Relaxed structures: K2LiAlH6

Hydrostatic pressure was applied to K2LiAlH6. The atoms and the lattice relaxed at each pressure.

K2LiAlH6 (Fm-3m), relaxed in LDA (our DFT code):
{"group": "Fm-3m", "cell": {"a": 7.573}, "sites": [["Al", "4b", 0, 0, 0.5], ["H", "24e", 0, 0, 0.2665], ["K", "8c", 0.25, 0.25, 0.25], ["Li", "4a", 0, 0, 0]]}

K2LiAlH6 (Fm-3m), at 1.5 GPa, relaxed in r2SCAN (our DFT code):
{"group": "Fm-3m", "cell": {"a": 7.666}, "sites": [["Al", "4b", 0, 0, 0.5], ["H", "24e", 0, 0, 0.2699], ["K", "8c", 0.25, 0.25, 0.25], ["Li", "4a", 0, 0, 0]]}

K2LiAlH6 (Fm-3m), at 1.5 GPa, relaxed in PBEsol (Quantum ESPRESSO):
{"group": "Fm-3m", "cell": {"a": 7.59}, "sites": [["Al", "4b", 0, 0, 0.5], ["H", "24e", 0, 0, 0.2667], ["K", "8c", 0.25, 0.25, 0.25], ["Li", "4a", 0, 0, 0]]}

K2LiAlH6 (Fm-3m), at 1.5 GPa, relaxed in LDA (our DFT code):
{"group": "Fm-3m", "cell": {"a": 7.478}, "sites": [["Al", "4b", 0, 0, 0.5], ["H", "24e", 0, 0, 0.2648], ["K", "8c", 0.25, 0.25, 0.25], ["Li", "4a", 0, 0, 0]]}

K2LiAlH6 (Fm-3m), at 3 GPa, relaxed in r2SCAN (our DFT code):
{"group": "Fm-3m", "cell": {"a": 7.573}, "sites": [["Al", "4b", 0, 0, 0.5], ["H", "24e", 0, 0, 0.2683], ["K", "8c", 0.25, 0.25, 0.25], ["Li", "4a", 0, 0, 0]]}

K2LiAlH6 (Fm-3m), at 3 GPa, relaxed in PBEsol (Quantum ESPRESSO):
{"group": "Fm-3m", "cell": {"a": 7.498}, "sites": [["Al", "4b", 0, 0, 0.5], ["H", "24e", 0, 0, 0.2651], ["K", "8c", 0.25, 0.25, 0.25], ["Li", "4a", 0, 0, 0]]}

K2LiAlH6 (Fm-3m), at 3 GPa, relaxed in LDA (our DFT code):
{"group": "Fm-3m", "cell": {"a": 7.396}, "sites": [["Al", "4b", 0, 0, 0.5], ["H", "24e", 0, 0, 0.2634], ["K", "8c", 0.25, 0.25, 0.25], ["Li", "4a", 0, 0, 0]]}

K2LiAlH6 (Fm-3m), at 4.5 GPa, relaxed in r2SCAN (our DFT code):
{"group": "Fm-3m", "cell": {"a": 7.492}, "sites": [["Al", "4b", 0, 0, 0.5], ["H", "24e", 0, 0, 0.2669], ["K", "8c", 0.25, 0.25, 0.25], ["Li", "4a", 0, 0, 0]]}

K2LiAlH6 (Fm-3m), at 4.5 GPa, relaxed in PBEsol (Quantum ESPRESSO):
{"group": "Fm-3m", "cell": {"a": 7.419}, "sites": [["Al", "4b", 0, 0, 0.5], ["H", "24e", 0, 0, 0.2638], ["K", "8c", 0.25, 0.25, 0.25], ["Li", "4a", 0, 0, 0]]}

K2LiAlH6 (Fm-3m), at 4.5 GPa, relaxed in LDA (our DFT code):
{"group": "Fm-3m", "cell": {"a": 7.325}, "sites": [["Al", "4b", 0, 0, 0.5], ["H", "24e", 0, 0, 0.2622], ["K", "8c", 0.25, 0.25, 0.25], ["Li", "4a", 0, 0, 0]]}

K2LiAlH6 (Fm-3m), at 4.5 GPa, relaxed in r2SCAN+D3(BJ)-ATM (our DFT code):
{"group": "Fm-3m", "cell": {"a": 7.447}, "sites": [["Al", "4b", 0, 0, 0.5], ["H", "24e", 0, 0, 0.2662], ["K", "8c", 0.25, 0.25, 0.25], ["Li", "4a", 0, 0, 0]]}
